Monoclinic Ag2InGaGeO6 from first principles

This crystal was modelled from Ag2In2GeO6 (C2/m) by replacing 50% of the In by Ga in an ordered pattern.

How was it computed?
Structure relaxed by HSE06 in our DFT code. Relaxed separately: r2SCAN (our DFT code) and the machine-learned potential MACE-MPA-0+D3(BJ).

Computing times, on virtual CPUs of a shared AMD EPYC server
Method | k-points | One run
HSE06 (our DFT code) | 6×6×4 | 92 s on 4 CPUs
r2SCAN (our DFT code) | 6×6×4 | 81 s on 1 CPU
SCAN (VASP) | 6×6×4 | not given
B3LYP (our DFT code) | 4×4×3 | 1.8 min on 1 CPU
MACE-MPA-0+D3(BJ) | n/a | under 1 s on 1 CPU
One run is the wall time to compute the 11-atom cell from scratch, at fixed geometry with those k-points, plus any analysis of its bands, orbitals and charges, which differs between methods. Semilocal runs correct the energies, forces and stresses of B3LYP (our DFT code) for a coarse k-mesh, and a single run's time leaves them out.

Where are the atoms?
The crystal is monoclinic (C2). Its primitive cell in JSON:
{"lattice_angstrom": [[2.6271, -4.5696, -0.0458], [2.6271, 4.5696, -0.0458], [-1.0496, 0.0, 6.2791]], "species": ["O", "O", "O", "O", "O", "O", "Ge", "Ag", "Ag", "Ga", "In"], "fractional": [[0.3503, 0.3251, 0.6537], [0.6749, 0.6497, 0.3463], [0.9372, 0.261, 0.3365], [0.0245, 0.7171, 0.6668], [0.739, 0.0628, 0.6635], [0.2829, 0.9755, 0.3332], [0.002, 0.998, 0.5], [0.8316, 0.1684, 0.0], [0.156, 0.844, 0.0], [0.6638, 0.3362, 0.5], [0.3378, 0.6622, 0.5]]}

What is known of its stability?
At 0 K, HSE06 finds no imaginary vibration at the zone centre. Its HSE06 energy of mixing from Ag2In2GeO6 and Ag2Ga2GeO6 in the C2/m structure is +15 meV/atom.

What does the calculation predict?
Property | HSE06 | r2SCAN | MACE-MPA-0+D3(BJ)
Band gap (eV) | 2.18 | 1.20 | n/a
Formation energy (eV/atom) | −1.266 | −1.389 | −1.393
Volume per atom (Å³) | 13.67 | 13.58 | 14.02
Bulk modulus (GPa) | n/a | n/a | 100

In HSE06 the gap is indirect. Local-orbital LDA in the program SIESTA has no result, as it relaxes the crystal to another structure.